Computed properties of CaPbAl2O5 (Cm)

CaPbAl2O5 was derived from Ca2Al2O5 (Ima2) by replacing 50% of the Ca by Sr in an ordered pattern, then replacing Sr by Pb.

We optimised the atoms and lattice with plane-wave PBEsol in VASP, keeping the symmetry. We then ran the hybrid HSE06 (VASP) on the result. For comparison we relaxed it with the machine-learned potential MACE-MPA-0.

Computing times, on virtual CPUs of a shared AMD EPYC server
Method | k-points | One run
PBEsol (VASP) | 4×4×4 | 4.4 min on 2 CPUs
r2SCAN (VASP) | 4×4×4 | 8.4 min on 2 CPUs
MGGAC (VASP) | 4×4×4 | 7.6 min on 2 CPUs
HSE06 (VASP) | 2×2×2 | 5 min on 8 CPUs
sX-LDA (VASP) | 2×2×2 | 7.8 min on 8 CPUs
HSE06+BSE (VASP) | 5×5×5 | 68 min on 16 CPUs
MACE-MPA-0 | n/a | under 1 s on 1 CPU
One run is the wall time to compute the 18-atom cell from scratch, at fixed geometry with those k-points, plus any analysis of its bands, orbitals and charges, which differs between methods. The time of a method with +BSE in its name includes its semilocal bands and screening, but not the run whose gap it borrows.

Spin-orbit coupling is left out of the properties listed below, though the crystal holds Pb. Optical values are for the mean permittivity over polarisations, from direct transitions, broadened by 0.1 eV or more, and lack excitons, local fields and phonons. They have a k-mesh of their own (6×6×6), which can leave them a few per cent off. For HSE06 they come from the transitions of PBEsol, all moved by the difference between the direct gaps, which can jump by a few tenths of an eV where that gap changes its k-point or its bands. The onset of absorption is not the band gap. In tests on known crystals, it was typically 23% too low in PBEsol and 8% too low in r2SCAN, but 9% too high with the hybrid HSE06. In tests on transparent crystals, the index at 589 nm was typically 11% too high in PBEsol and 6% too high in r2SCAN, and 3 or 4% off with the hybrid HSE06.

data_CaPbAl2O5
_symmetry_space_group_name_H-M 'Cm'
_symmetry_Int_Tables_number 8
_cell_length_a 7.78
_cell_length_b 14.036
_cell_length_c 5.503
_cell_angle_alpha 90
_cell_angle_beta 134.38
_cell_angle_gamma 90
loop_
_atom_site_label
_atom_site_fract_x
_atom_site_fract_y
_atom_site_fract_z
O1 0.5692 0 0.6276
O2 0.5066 0 0.0155
O3 0.0051 0.2633 0.5186
O4 0.4984 0.2393 0.0021
O5 0.1688 0.1099 0.4236
O6 0.3079 0.3851 0.5451
Al1 0.2446 0.25 0.5016
Al2 0.6857 0 0.4495
Al3 0.3196 0 0.5779
Pb1 0.2292 0.1344 0.9843
Ca1 0.2554 0.3636 0.024

Band gap (eV): PBEsol gives 2.09, HSE06 gives 3.14
Formation energy (eV/atom): PBEsol gives −2.617, MACE-MPA-0 gives −2.644
Volume per atom (Å³): PBEsol gives 11.93, MACE-MPA-0 gives 12.45
Onset of strong absorption (10 per μm), in eV: PBEsol gives 3.12, HSE06 gives 3.81
Reflectance at 589 nm (%): PBEsol gives 17.8, HSE06 gives 14.2
Refractive index at 589 nm: PBEsol gives 2.46, HSE06 gives 2.21

In PBEsol the gap is indirect; the valence edge is mainly O p and Pb s. Excitons were added by the Bethe-Salpeter equation (HSE06+BSE, in VASP), on r2SCAN bands moved rigidly to the gap of HSE06. The equation's k-mesh and limited bands can put its refractive index 5% off, or 10% near the absorption edge. HSE06's gap is often 1 to 3 eV too narrow in a wide-gap crystal, and about 1 eV in a thin film, which puts the excitons too low by as much, and an index up to 15% too high. In HSE06+BSE, the mean refractive index at 589 nm is 2.31.